Relaxed structures: Ni2Cu2Al3

In Ni2Cu2Al3, a fraction x of the Al atoms was replaced by In. Every composition used one cell of 14 atoms with 6 of these sites, and the atoms and the lattice relaxed.

Ni2Cu2Al2In (Amm2), relaxed in PBEsol:
{"group": "Amm2", "cell": {"a": 4.213, "b": 4.221, "c": 20.497}, "sites": [["Al", "2a", 0, 0, 0.1389], ["Al", "2b", 0.5, 0, 0.4998], ["Al", "2b", 0.5, 0, 0.6388], ["Al", "2b", 0.5, 0, 0.795], ["Cu", "2a", 0, 0, 0.4252], ["Cu", "2a", 0, 0, 0.7094], ["Cu", "2b", 0.5, 0, 0.2089], ["Cu", "2b", 0.5, 0, 0.9238], ["In", "2a", 0, 0, 0.2888], ["In", "2a", 0, 0, 0.9986], ["Ni", "2a", 0, 0, 0.5761], ["Ni", "2a", 0, 0, 0.8589], ["Ni", "2b", 0.5, 0, 0.0763], ["Ni", "2b", 0.5, 0, 0.3614]]}

Ni2Cu2AlIn2 (Amm2), unstable to distortion according to a learned potential, relaxed in PBEsol:
{"group": "Amm2", "cell": {"a": 4.366, "b": 4.364, "c": 20.498}, "sites": [["Al", "2a", 0, 0, 0.8639], ["Al", "2b", 0.5, 0, 0.5046], ["Cu", "2a", 0, 0, 0.2896], ["Cu", "2a", 0, 0, 0.5729], ["Cu", "2b", 0.5, 0, 0.0722], ["Cu", "2b", 0.5, 0, 0.7902], ["In", "2a", 0, 0, 0.0029], ["In", "2a", 0, 0, 0.7068], ["In", "2b", 0.5, 0, 0.2049], ["In", "2b", 0.5, 0, 0.3628], ["Ni", "2a", 0, 0, 0.1356], ["Ni", "2a", 0, 0, 0.431], ["Ni", "2b", 0.5, 0, 0.6313], ["Ni", "2b", 0.5, 0, 0.9312]]}

Ni4Cu4AlIn5 (Amm2), relaxed in PBEsol:
{"group": "Amm2", "cell": {"a": 4.383, "b": 4.381, "c": 20.996}, "sites": [["Al", "2a", 0, 0, 0.8629], ["Cu", "2a", 0, 0, 0.2892], ["Cu", "2a", 0, 0, 0.5788], ["Cu", "2b", 0.5, 0, 0.078], ["Cu", "2b", 0.5, 0, 0.7892], ["In", "2a", 0, 0, 0.0025], ["In", "2a", 0, 0, 0.7086], ["In", "2b", 0.5, 0, 0.2064], ["In", "2b", 0.5, 0, 0.359], ["In", "2b", 0.5, 0, 0.5039], ["Ni", "2a", 0, 0, 0.1363], ["Ni", "2a", 0, 0, 0.4243], ["Ni", "2b", 0.5, 0, 0.6366], ["Ni", "2b", 0.5, 0, 0.9244]]}

Ni2Cu2In3 (Fmm2), relaxed in r2SCAN:
{"group": "Fmm2", "cell": {"a": 4.453, "b": 4.455, "c": 21.246}, "sites": [["Cu", "4a", 0, 0, 0.4216], ["Cu", "4a", 0, 0, 0.7175], ["In", "4a", 0, 0, 0.1396], ["In", "4a", 0, 0, 0.2954], ["In", "4a", 0, 0, 0.9942], ["Ni", "4a", 0, 0, 0.5684], ["Ni", "4a", 0, 0, 0.8633]]}

Ni2Cu2In3 (Fmm2), relaxed in PBEsol:
{"group": "Fmm2", "cell": {"a": 4.44, "b": 4.442, "c": 21.075}, "sites": [["Cu", "4a", 0, 0, 0.4218], ["Cu", "4a", 0, 0, 0.7175], ["In", "4a", 0, 0, 0.1397], ["In", "4a", 0, 0, 0.2953], ["In", "4a", 0, 0, 0.9941], ["Ni", "4a", 0, 0, 0.5684], ["Ni", "4a", 0, 0, 0.8633]]}
